Relaxed structures: NaSr3RuO6

One point defect at a time was put into NaSr3RuO6: Na vacancy; Cu interstitial. The perfect cell has 44 atoms. Its lattice was held, and the atoms relaxed.

NaSr3RuO6 (R-3c), spin-polarized, not the ground state, relaxed in r2SCAN:
{"group": "R-3c", "cell": {"a": 9.632, "c": 11.511}, "sites": [["Na", "6a", 0, 0, 0.25], ["O", "36f", 0.023, 0.1774, 0.4005], ["Ru", "6b", 0, 0, 0], ["Sr", "18e", 0, 0.3581, 0.25]]}

NaSr3RuO6 (R-3c), spin-polarized, not the ground state, relaxed in PBEsol:
{"group": "R-3c", "cell": {"a": 9.551, "c": 11.483}, "sites": [["Na", "6a", 0, 0, 0.25], ["O", "36f", 0.023, 0.1785, 0.4006], ["Ru", "6b", 0, 0, 0], ["Sr", "18e", 0, 0.3586, 0.25]]}

A neutral Na vacancy in NaSr3RuO6 (R-3c), 44-atom cell, spin-polarized, not the ground state, relaxed in r2SCAN:
{"group": "R32", "cell": {"a": 9.632, "c": 23.022}, "sites": [["Na", "3b", 0, 0, 0.5], ["Na", "6c", 0, 0, 0.2491], ["O", "18f", 0.0223, 0.8454, 0.4241], ["O", "18f", 0.0229, 0.177, 0.1745], ["O", "18f", 0.0231, 0.8446, 0.9223], ["O", "18f", 0.0231, 0.1771, 0.675], ["Ru", "6c", 0, 0, 0.1231], ["Ru", "6c", 0, 0, 0.3744], ["Sr", "9d", 0, 0.6498, 0], ["Sr", "9e", 0, 0.6425, 0.5], ["Sr", "18f", 0.001, 0.3581, 0.7496]]}

A neutral Na vacancy in NaSr3RuO6 (R-3c), 44-atom cell, spin-polarized, not the ground state, relaxed in PBEsol:
{"group": "R32", "cell": {"a": 9.551, "c": 22.965}, "sites": [["Na", "3b", 0, 0, 0.5], ["Na", "6c", 0, 0, 0.2491], ["O", "18f", 0.0223, 0.8445, 0.424], ["O", "18f", 0.023, 0.1781, 0.6749], ["O", "18f", 0.023, 0.1781, 0.1744], ["O", "18f", 0.0232, 0.8436, 0.9224], ["Ru", "6c", 0, 0, 0.1232], ["Ru", "6c", 0, 0, 0.3744], ["Sr", "9d", 0, 0.6497, 0], ["Sr", "9e", 0, 0.6419, 0.5], ["Sr", "18f", 0.0013, 0.3586, 0.7496]]}

A neutral Cu interstitial in NaSr3RuO6 (R-3c), 44-atom cell, spin-polarized, not the ground state, relaxed in r2SCAN:
45
Lattice="4.8162 -2.7807 7.6739 -4.8162 -2.7807 7.6739 0 -5.5613 -7.6739" pbc="T T T"
O -0.704 -4.104 -3.073
O -1.039 -6.869 -3.017
O 1.586 -5.755 -3.043
Ru -0.07 -5.561 -1.889
O 0.603 -7.041 -0.767
O 0.936 -4.265 -0.771
O -1.632 -5.37 -0.711
Sr 1.659 -8.596 0.782
Sr -3.471 -5.586 0.99
Na 0.032 -5.556 0.973
Sr 1.727 -2.551 0.966
O -3.232 -8.146 1.124
O 3.775 -7.034 1.099
O -0.702 -1.458 1.153
O 1.067 -6.87 2.732
O -1.543 -5.783 2.682
O 0.667 -4.079 2.689
Cu -3.583 -8.339 2.878
Sr -0.969 -8.342 2.878
Na 3.584 -8.345 2.877
Sr 3.087 -5.288 2.896
Sr -1.73 -3.056 2.859
Ru 0.027 -5.549 3.855
Sr -3.09 -5.791 4.789
Sr 1.347 -2.755 4.765
Sr 1.659 -8.087 4.973
O -0.627 -7.04 5.015
O 1.596 -5.339 5.022
O -0.974 -4.275 4.975
O 0.601 -9.644 6.523
O -3.879 -4.078 6.526
O 3.184 -2.973 6.466
Sr -1.757 -8.533 6.727
Na -0.027 -5.561 6.715
Sr 3.471 -5.562 6.713
Sr -1.756 -2.589 6.703
Ru 4.746 -2.781 7.644
O 1.596 -5.783 8.407
O -0.628 -4.082 8.414
O -0.975 -6.847 8.454
Ru 0.027 -5.573 9.574
O 0.667 -7.043 10.74
O -1.543 -5.339 10.748
O 1.069 -4.253 10.698
Na 0.033 -5.567 12.456

A neutral Cu interstitial in NaSr3RuO6 (R-3c), 44-atom cell, spin-polarized, not the ground state, relaxed in PBEsol:
45
Lattice="4.7755 -2.7571 7.6551 -4.7755 -2.7571 7.6551 0 -5.5143 -7.6551" pbc="T T T"
O -0.697 -4.057 -3.064
O -1.036 -6.82 -3.004
O 1.569 -5.71 -3.034
Ru -0.073 -5.514 -1.886
O 0.599 -6.993 -0.772
O 0.931 -4.219 -0.775
O -1.625 -5.323 -0.705
Sr 1.646 -8.532 0.769
Sr -3.443 -5.534 0.99
Na 0.036 -5.512 0.97
Sr 1.715 -2.529 0.969
O -3.206 -8.075 1.121
O 3.739 -6.965 1.09
O -0.697 -1.457 1.15
O 1.07 -6.818 2.727
O -1.539 -5.739 2.674
O 0.668 -4.038 2.682
Cu -3.547 -8.27 2.871
Sr -0.947 -8.272 2.871
Na 3.536 -8.272 2.871
Sr 3.063 -5.237 2.89
Sr -1.712 -3.035 2.851
Ru 0.029 -5.504 3.845
Sr -3.061 -5.742 4.772
Sr 1.333 -2.737 4.751
Sr 1.646 -8.01 4.972
O -0.629 -6.99 5.002
O 1.595 -5.295 5.012
O -0.973 -4.231 4.962
O 3.15 -2.948 6.446
O 0.598 -9.549 6.513
O -3.844 -4.052 6.517
Sr -1.747 -8.46 6.709
Na -0.031 -5.514 6.698
Sr 3.444 -5.514 6.698
Sr -1.747 -2.569 6.688
Ru 4.703 -2.758 7.627
O -0.973 -6.798 8.434
O 1.595 -5.734 8.384
O -0.629 -4.039 8.395
Ru 0.029 -5.524 9.551
O 0.668 -6.99 10.714
O -1.539 -5.29 10.722
O 1.07 -4.21 10.669
Na 0.036 -5.516 12.426
